Relaxed structures: NbMoN

Films of NbMoN were cut with (100), (110) or (101) faces. Each has the bulk's composition, and bare surfaces. Indices refer to the conventional cell of the ordered crystal (P4/nmm). The in-plane lattice was held at the bulk's, and all atoms relaxed.

The (100) surface of NbMoN (P4/nmm), 12.3 Å film, relaxed in r2SCAN:
24
Lattice="3.0908 0 0 0 7.7968 0 0 0 23.754" pbc="T T F"
Mo 1.545 4.744 6.535
N 1.545 6.757 6.462
Nb 1.545 0.936 6.638
Mo 0 3.199 7.924
N 0 1.012 8.038
Nb 0 6.561 8.035
Mo 1.545 4.655 9.544
Nb 1.545 1.306 9.57
N 1.545 6.815 9.576
N 0 1 11.095
Mo 0 3.151 11.084
Nb 0 6.513 11.074
Nb 1.545 1.284 12.68
Mo 1.545 4.646 12.67
N 1.545 6.797 12.659
N 0 0.982 14.178
Mo 0 3.142 14.21
Nb 0 6.49 14.184
Nb 1.545 1.235 15.719
N 1.545 6.785 15.716
Mo 1.545 4.597 15.829
Nb 0 6.861 17.116
Mo 0 3.053 17.219
N 0 1.039 17.292

The (100) surface of NbMoN (P4/nmm), 12.3 Å film, relaxed in PBEsol:
24
Lattice="3.0725 0 0 0 7.7387 0 0 0 23.754" pbc="T T F"
N 1.536 6.67 6.473
Mo 1.536 4.692 6.562
Nb 1.536 0.911 6.664
N 0 1.026 8.046
Mo 0 3.17 7.958
Nb 0 6.547 8.063
Nb 1.536 1.271 9.58
Mo 1.536 4.628 9.555
N 1.536 6.76 9.588
N 0 0.998 11.099
Mo 0 3.124 11.091
Nb 0 6.487 11.085
Nb 1.536 1.252 12.669
Mo 1.536 4.615 12.663
N 1.536 6.741 12.655
N 0 0.979 14.166
Mo 0 3.111 14.199
Nb 0 6.467 14.174
Nb 1.536 1.191 15.691
N 1.536 6.713 15.708
Mo 1.536 4.569 15.796
Nb 0 6.827 17.09
Mo 0 3.047 17.192
N 0 1.069 17.281

The (110) surface of NbMoN (P4/nmm), 8.7 Å film, relaxed in r2SCAN:
24
Lattice="7.7968 0 0 0 4.3711 0 0 0 19.5179" pbc="T T F"
N 6.738 1.093 6.331
N 1.059 3.278 6.331
Mo 4.648 1.093 6.515
Mo 3.149 3.278 6.515
Nb 1.068 1.093 6.606
Nb 6.729 3.278 6.606
Mo 3.18 1.093 8.638
Nb 6.499 1.093 8.613
Nb 1.298 3.278 8.613
Mo 4.617 3.278 8.638
N 1.003 1.093 8.682
N 6.794 3.278 8.682
N 6.794 1.093 10.836
N 1.003 3.278 10.836
Nb 1.298 1.093 10.905
Mo 4.617 1.093 10.88
Mo 3.18 3.278 10.88
Nb 6.499 3.278 10.905
Nb 6.729 1.093 12.912
Nb 1.068 3.278 12.912
Mo 3.149 1.093 13.003
Mo 4.648 3.278 13.003
N 1.059 1.093 13.187
N 6.738 3.278 13.187

The (110) surface of NbMoN (P4/nmm), 8.7 Å film, relaxed in PBEsol:
24
Lattice="7.7387 0 0 0 4.3452 0 0 0 19.5179" pbc="T T F"
N 6.673 1.086 6.338
N 1.066 3.259 6.338
Mo 4.616 1.086 6.536
Mo 3.123 3.259 6.536
Nb 1.045 1.086 6.626
Nb 6.694 3.259 6.626
Mo 3.152 1.086 8.649
Nb 6.479 1.086 8.622
Nb 1.26 3.259 8.622
Mo 4.586 3.259 8.649
N 1.004 1.086 8.696
N 6.734 3.259 8.696
N 6.734 1.086 10.822
N 1.004 3.259 10.822
Nb 1.26 1.086 10.896
Mo 4.586 1.086 10.868
Mo 3.152 3.259 10.868
Nb 6.479 3.259 10.896
Nb 6.694 1.086 12.892
Nb 1.045 3.259 12.892
Mo 3.123 1.086 12.982
Mo 4.616 3.259 12.982
N 1.066 1.086 13.18
N 6.673 3.259 13.18

The (101) surface of NbMoN (P4/nmm), 11.4 Å film, relaxed in r2SCAN:
24
Lattice="8.3871 0 0 0 3.0908 0 0 0 23.9162" pbc="T T F"
Nb 6.362 1.545 6.793
Mo 3.734 0 7.256
N 8.243 1.545 7.342
Mo 1.813 1.545 7.986
N 5.792 0 8.056
Nb 7.861 0 8.901
Nb 4.909 1.545 9.316
Mo 2.595 0 10.03
N 7.023 1.545 10.209
N 4.594 0 10.855
Mo 0.662 1.545 10.974
Nb 6.739 0 11.705
Nb 3.754 1.545 12.211
Mo 1.443 0 12.942
N 5.899 1.545 13.061
N 3.469 0 13.707
Mo 7.898 1.545 13.886
Nb 5.584 0 14.6
Nb 2.632 1.545 15.015
Mo 0.293 0 15.93
N 4.7 1.545 15.86
N 2.249 0 16.574
Mo 6.759 1.545 16.66
Nb 4.13 0 17.123

The (101) surface of NbMoN (P4/nmm), 11.4 Å film, relaxed in PBEsol:
24
Lattice="8.3264 0 0 0 3.0725 0 0 0 23.9162" pbc="T T F"
Nb 6.324 1.536 6.828
Mo 3.708 0 7.288
N 8.215 1.536 7.347
Mo 1.793 1.536 8.022
N 5.725 0 8.056
Nb 7.778 0 8.899
Nb 4.901 1.536 9.348
Mo 2.585 0 10.048
N 6.979 1.536 10.216
N 4.56 0 10.861
Mo 0.653 1.536 10.979
Nb 6.669 0 11.697
Nb 3.748 1.536 12.219
Mo 1.437 0 12.937
N 5.857 1.536 13.055
N 3.438 0 13.701
Mo 7.832 1.536 13.868
Nb 5.516 0 14.568
Nb 2.639 1.536 15.017
Mo 0.298 0 15.894
N 4.692 1.536 15.86
N 2.201 0 16.569
Mo 6.709 1.536 16.628
Nb 4.093 0 17.088
